Relaxed structures: HfCuGeSi

In HfCuGeSi, every Cu atom was replaced by Ni or Au. Each began in the structure of HfCuGeSi, and the atoms and the lattice relaxed within its symmetry.

HfCuGeSi (P4/nmm), relaxed in r2SCAN (VASP):
{"group": "P4/nmm", "origin": 2, "cell": {"a": 3.722, "c": 8.996}, "sites": [["Cu", "2a", 0.25, 0.75, 0], ["Ge", "2b", 0.25, 0.75, 0.5], ["Hf", "2c", 0.25, 0.25, 0.7407], ["Si", "2c", 0.25, 0.25, 0.1675]]}

HfCuGeSi (P4/nmm), relaxed in PBEsol (GPAW):
{"group": "P4/nmm", "origin": 2, "cell": {"a": 3.723, "c": 8.902}, "sites": [["Cu", "2a", 0.25, 0.75, 0], ["Ge", "2b", 0.25, 0.75, 0.5], ["Hf", "2c", 0.25, 0.25, 0.7409], ["Si", "2c", 0.25, 0.25, 0.1711]]}

HfCuGeSi (P4/nmm), relaxed in OFR2 (VASP):
{"group": "P4/nmm", "origin": 2, "cell": {"a": 3.71, "c": 8.936}, "sites": [["Cu", "2a", 0.25, 0.75, 0], ["Ge", "2b", 0.25, 0.75, 0.5], ["Hf", "2c", 0.25, 0.25, 0.7406], ["Si", "2c", 0.25, 0.25, 0.1687]]}

HfNiGeSi (P4/nmm), relaxed in PBEsol (GPAW):
{"group": "P4/nmm", "origin": 2, "cell": {"a": 3.743, "c": 8.627}, "sites": [["Ge", "2b", 0.25, 0.75, 0.5], ["Hf", "2c", 0.25, 0.25, 0.7494], ["Ni", "2a", 0.25, 0.75, 0], ["Si", "2c", 0.25, 0.25, 0.1566]]}

HfNiGeSi (P4/nmm), relaxed in OFR2 (VASP):
{"group": "P4/nmm", "origin": 2, "cell": {"a": 3.733, "c": 8.656}, "sites": [["Ge", "2b", 0.25, 0.75, 0.5], ["Hf", "2c", 0.25, 0.25, 0.7485], ["Ni", "2a", 0.25, 0.75, 0], ["Si", "2c", 0.25, 0.25, 0.1541]]}

HfAuGeSi (P4/nmm), relaxed in PBEsol (GPAW):
{"group": "P4/nmm", "origin": 2, "cell": {"a": 3.87, "c": 9.132}, "sites": [["Au", "2a", 0.25, 0.75, 0], ["Ge", "2b", 0.25, 0.75, 0.5], ["Hf", "2c", 0.25, 0.25, 0.7307], ["Si", "2c", 0.25, 0.25, 0.2035]]}

HfAuGeSi (P4/nmm), relaxed in OFR2 (VASP):
{"group": "P4/nmm", "origin": 2, "cell": {"a": 3.85, "c": 9.199}, "sites": [["Au", "2a", 0.25, 0.75, 0], ["Ge", "2b", 0.25, 0.75, 0.5], ["Hf", "2c", 0.25, 0.25, 0.7297], ["Si", "2c", 0.25, 0.25, 0.2006]]}

HfAuGeSi (P4/nmm), held on the lattice of HfCuGeSi, relaxed in r2SCAN (VASP):
{"group": "P4/nmm", "origin": 2, "cell": {"a": 3.722, "c": 8.996}, "sites": [["Au", "2a", 0.25, 0.75, 0], ["Ge", "2b", 0.25, 0.75, 0.5], ["Hf", "2c", 0.25, 0.25, 0.7288], ["Si", "2c", 0.25, 0.25, 0.2066]]}

HfAuGeSi (P4/nmm), held on the lattice of HfCuGeSi, relaxed in PBEsol (GPAW):
{"group": "P4/nmm", "origin": 2, "cell": {"a": 3.723, "c": 8.902}, "sites": [["Au", "2a", 0.25, 0.75, 0], ["Ge", "2b", 0.25, 0.75, 0.5], ["Hf", "2c", 0.25, 0.25, 0.7297], ["Si", "2c", 0.25, 0.25, 0.2106]]}

HfAuGeSi (P4/nmm), held on the lattice of HfCuGeSi, relaxed in OFR2 (VASP):
{"group": "P4/nmm", "origin": 2, "cell": {"a": 3.71, "c": 8.937}, "sites": [["Au", "2a", 0.25, 0.75, 0], ["Ge", "2b", 0.25, 0.75, 0.5], ["Hf", "2c", 0.25, 0.25, 0.7291], ["Si", "2c", 0.25, 0.25, 0.2077]]}
